Relaxed structures: Li3SnC2

In Li3SnC2, every Sn atom was replaced by Ge or Pb. Each began in the structure of Li3SnC2, and the atoms and the lattice relaxed within its symmetry.

Li3SnC2 (Imm2), unstable to distortion according to a learned potential, relaxed in PBE (VASP):
{"group": "Imm2", "cell": {"a": 4.195, "b": 5.687, "c": 17.343}, "sites": [["C", "2a", 0, 0, 0.2988], ["C", "2a", 0, 0, 0.3715], ["C", "2a", 0, 0, 0.5771], ["C", "2a", 0, 0, 0.9449], ["Li", "4d", 0, 0.2111, 0.2015], ["Li", "4d", 0, 0.234, 0.4707], ["Li", "4d", 0, 0.251, 0.8558], ["Sn", "2a", 0, 0, 0.0597], ["Sn", "2a", 0, 0, 0.6918]]}

Li3GeC2 (Imm2), unstable to distortion according to a learned potential, relaxed in PBE (VASP):
{"group": "Imm2", "cell": {"a": 4.01, "b": 5.639, "c": 16.348}, "sites": [["C", "2a", 0, 0, 0.2928], ["C", "2a", 0, 0, 0.3702], ["C", "2a", 0, 0, 0.6002], ["C", "2a", 0, 0, 0.9453], ["Ge", "2a", 0, 0, 0.0525], ["Ge", "2a", 0, 0, 0.7087], ["Li", "4d", 0, 0.2251, 0.1847], ["Li", "4d", 0, 0.2282, 0.4804], ["Li", "4d", 0, 0.2521, 0.8501]]}

Li3GeC2 (Imm2), held on the lattice of Li3SnC2, relaxed in PBE (VASP):
{"group": "Imm2", "cell": {"a": 4.195, "b": 5.686, "c": 17.342}, "sites": [["C", "2a", 0, 0, 0.2949], ["C", "2a", 0, 0, 0.3681], ["C", "2a", 0, 0, 0.5986], ["C", "2a", 0, 0, 0.9484], ["Ge", "2a", 0, 0, 0.0506], ["Ge", "2a", 0, 0, 0.7015], ["Li", "4d", 0, 0.2231, 0.1866], ["Li", "4d", 0, 0.2302, 0.4788], ["Li", "4d", 0, 0.2481, 0.8535]]}
